Computed properties of Ti2ZnAl (I4/mmm)

This crystal was built from Ti2ZnSn (I4/mmm) by replacing Sn by Al.

Structure relaxed by r2SCAN in our DFT code. Relaxed separately: the hybrid HSE06 (our DFT code).

Computing times, on virtual CPUs of a shared AMD EPYC server
Method | k-points | One run
r2SCAN (our DFT code) | 14×14×14 | 58 s on 1 CPU
LAK (VASP) | 14×14×14 | not given
mBEEF (VASP) | 14×14×14 | not given
HSE12 (our DFT code) | 11×11×11 | 46 s on 8 CPUs
HSE06 (our DFT code) | 11×11×11 | 36 s on 8 CPUs
PBEsol+DMFT (w2dynamics) | 14×14×14 | not given
One run is the wall time to compute the 4-atom cell from scratch, at fixed geometry with those k-points, plus any analysis of its bands, orbitals and charges, which differs between methods. DMFT's k-points and times are for primitive cells, which can have fewer atoms, and one run covers its bands and all the iterations of its loop.

The plasma energy is the unscreened one, from the bands' slopes on the Fermi surface, which was sampled on a fine grid of its own, and not on the k-mesh. It is not the plasmon's energy, which is shifted by transitions between bands. Among metals that have been measured, Drude fits to optical data mostly come within 10% of such values for simple and noble metals. They are up to about 40% lower for transition metals and their compounds, and lower still for strongly correlated ones. The mean over directions is a root mean square. The resistivity is only the part that phonons cause in a perfect, ordered crystal, by the Boltzmann equation with harmonic phonons and no thermal expansion. In tests, half of 74 compounds measured 1.1 to 2 times r2SCAN's value, or 1.2 to 2.1 times PBEsol's, in part from their defects. A quarter measured more, carbides often several times as much, and a few about a third less than was computed. The mean over directions is the inverse of the mean conductivity, and is near a polycrystal's value. HSE06 tends to make a metal's bands too wide and its moments too large, so a GGA is often nearer to measurement.

The crystal is tetragonal (I4/mmm). Its primitive cell in POSCAR format:
Ti2ZnAl
1.0
-1.9764 1.9764 3.9862
1.9764 -1.9764 3.9862
1.9764 1.9764 -3.9862
Ti Zn Al
2 1 1
Direct
0.75 0.25 0.5
0.25 0.75 0.5
0 0 0
0.5 0.5 0

Formation energy (eV/atom): r2SCAN gives −0.341, HSE06 gives −0.302
Volume per atom (Å³): r2SCAN gives 15.57, HSE06 gives 15.69
Resistivity from phonons at 300 K (mean over directions), in μΩ cm: r2SCAN gives 24.4
Drude plasma energy (mean over directions), in eV: r2SCAN gives 4.32

It has no band gap in r2SCAN, and the states at the Fermi level are mainly Ti d. It has none in HSE12 or HSE06 either. Dynamical mean-field theory (PBEsol+DMFT in w2dynamics; U = 3.7 eV and J = 0.57 eV on Ti d) describes the paramagnet at 600 K. Such results depend on U and J. The paramagnet is a Fermi liquid. It has a mass enhancement of 1.4 and no large unscreened d moment.

At 0 K, r2SCAN finds no imaginary vibration in a supercell of 500 atoms.